Crystal record: K3MgFe2F9 (Cmmm)

The starting structure is that of K3MgCu2F9 (P4/mmm), with Cu replaced by Fe.

Method
VASP relaxed the atoms and the lattice in PBE+U, with PBE PAW potentials (F, Mg, K_sv, Fe_pv), a 520 eV cutoff, Gaussian smearing of 0.05 eV, U = 5.3 eV on Fe d and 6×6×2 k-points along the computed cell's own vectors. r2SCAN was run once at that geometry, with no U, from the same starting spins. The spins are collinear and spin–orbit coupling is left out, so no moment has an orbital part. An atom's moment is the part within a sphere round it, so the atoms' moments needn't add up to the cell's. In a test, such moments on V to Ni lay typically 0.2 to 0.4 μB from measured ordered moments. In a test, a search of spin orders like the one below ended with antiparallel spins for three in four known antiferromagnets, and with parallel ones for seven in eight ferromagnets.

Computing times, on virtual CPUs of a shared Intel Xeon server
Method | k-points | Work | Runs | Total CPU time
PBE+U (VASP) | 6×6×2 | 1 cell of 15 atoms, relaxed | 12 | 8.7 h
r2SCAN (VASP) | 6×6×2 | 1 cell of 15 atoms, fixed geometry | 1 | 5.6 h
A total includes any relaxation, mostly from another method's geometry, and further runs for band edges, spin states, other properties or references, whose cells and meshes can differ.

The PBE+U formation energy is against the pure elements, each relaxed by the same method but with no U on Fe. It includes the fitted corrections of Wang et al. (2021) that the Materials Project uses: −0.462 eV for each F and −2.256 eV for each Fe. In a test on known compounds, such values lay typically 0.05 eV per atom from measured enthalpies, and over 0.18 in one case of ten. It doesn't show whether the crystal is stable against other compounds.

Structure
The crystal is orthorhombic (Cmmm). Its 15-atom cell in fractional coordinates:
a, b, c = 4.131, 4.131, 12.519 Å; α, β, γ = 90°, 90°, 88.78°
F 0.5006 0.9982 0.9989
F 0.5006 0.9982 0.329
F 0.5006 0.9982 0.6687
F 0.5006 0.4982 0.8398
F 0.5006 0.4982 0.1579
F 0.5006 0.4982 0.4989
F 0.0006 0.4982 0.9989
F 0.0006 0.4982 0.329
F 0.0006 0.4982 0.6687
Mg 0.5006 0.4982 0.9989
K 0.0006 0.9982 0.8376
K 0.0006 0.9982 0.1601
K 0.0006 0.9982 0.4989
Fe 0.5006 0.4982 0.3286
Fe 0.5006 0.4982 0.6691

Spin moments in μB, in the same order of atoms:
PBE+U: 0.00 0.04 −0.04 −0.02 0.02 0.00 0.00 0.04 −0.04 0.00 0.00 0.00 0.00 3.79 −3.79
r2SCAN: 0.00 0.07 −0.07 −0.03 0.03 0.00 0.00 0.07 −0.07 0.00 0.00 0.00 0.00 3.71 −3.71

Results
Property | Method and value
Net spin moment of the 15-atom cell | PBE+U gives 0.00 μB, r2SCAN gives 0.00 μB
Formation energy | PBE+U gives −3.059 eV/atom
Volume | PBE+U gives 14.24 Å³ per atom

In PBE+U the state given has antiparallel spins that cancel, and a gap at the computed k-points. Its spins started with sizes of 5 μB on Fe. The crystal was first relaxed from a start with parallel spins, and one other pattern of signs was then tried at that geometry. That lay 5 meV per atom of Fe below the first state, so it was relaxed in its turn and was taken further. The first had parallel spins, with a net moment of 8.00 μB for this cell. So small a difference leaves the true order open. While the symmetry was kept, the lowest of these states had partly filled d levels and no gap. So it was relaxed again with no symmetry, which lets the d orbitals fill otherwise. That lowered it by 142 meV per atom, and gave the structure and values here. The orders weren't compared again. Any distortions of under 0.02 Å were then averaged out. The crystal started in the space group P4/mmm and ended in Cmmm. That change may belong to this one state at 0 K, and need not be seen in a sample.